Relaxed structures: Al

Films of Al with (001) faces were cut to different thicknesses. Each has the bulk's composition, and bare surfaces. The in-plane lattice was held at the bulk's, and all atoms relaxed.

The (001) surface of Al (Fm-3m), 6.0 Å film, relaxed in r2SCAN (VASP):
3
Lattice="2.8209 0 0 0 2.8209 0 0 0 17.0123" pbc="T T F"
Al 1.41 1.41 6.519
Al 0 0 8.506
Al 1.41 1.41 10.494

The (001) surface of Al (Fm-3m), 6.0 Å film, relaxed in PBEsol (GPAW):
3
Lattice="2.8413 0 0 0 2.8413 0 0 0 17.0123" pbc="T T F"
Al 1.421 1.421 6.495
Al 0 0 8.506
Al 1.421 1.421 10.517

The (001) surface of Al (Fm-3m), 6.0 Å film, relaxed in LDA (VASP):
3
Lattice="2.8211 0 0 0 2.8211 0 0 0 17.0123" pbc="T T F"
Al 1.411 1.411 6.512
Al 0 0 8.506
Al 1.411 1.411 10.5

The (001) surface of Al (Fm-3m), 8.0 Å film, relaxed in r2SCAN (VASP):
4
Lattice="2.8209 0 0 0 2.8209 0 0 0 19.0184" pbc="T T F"
Al 1.41 1.41 6.497
Al 0 0 8.509
Al 1.41 1.41 10.51
Al 0 0 12.522

The (001) surface of Al (Fm-3m), 8.0 Å film, relaxed in PBEsol (GPAW):
4
Lattice="2.8413 0 0 0 2.8413 0 0 0 19.0184" pbc="T T F"
Al 1.421 1.421 6.484
Al 0 0 8.509
Al 1.421 1.421 10.509
Al 0 0 12.535

The (001) surface of Al (Fm-3m), 8.0 Å film, relaxed in LDA (VASP):
4
Lattice="2.8211 0 0 0 2.8211 0 0 0 19.0184" pbc="T T F"
Al 1.411 1.411 6.504
Al 0 0 8.515
Al 1.411 1.411 10.504
Al 0 0 12.514

The (001) surface of Al (Fm-3m), 12.0 Å film, relaxed in r2SCAN (VASP):
6
Lattice="2.8209 0 0 0 2.8209 0 0 0 23.0307" pbc="T T F"
Al 1.41 1.41 6.551
Al 0 0 8.531
Al 1.41 1.41 10.514
Al 0 0 12.517
Al 1.41 1.41 14.5
Al 0 0 16.48

The (001) surface of Al (Fm-3m), 12.0 Å film, relaxed in PBEsol (GPAW):
6
Lattice="2.8413 0 0 0 2.8413 0 0 0 23.0307" pbc="T T F"
Al 1.421 1.421 6.513
Al 0 0 8.511
Al 1.421 1.421 10.506
Al 0 0 12.525
Al 1.421 1.421 14.52
Al 0 0 16.518

The (001) surface of Al (Fm-3m), 12.0 Å film, relaxed in LDA (VASP):
6
Lattice="2.8211 0 0 0 2.8211 0 0 0 23.0307" pbc="T T F"
Al 1.411 1.411 6.55
Al 0 0 8.533
Al 1.411 1.411 10.513
Al 0 0 12.518
Al 1.411 1.411 14.498
Al 0 0 16.481
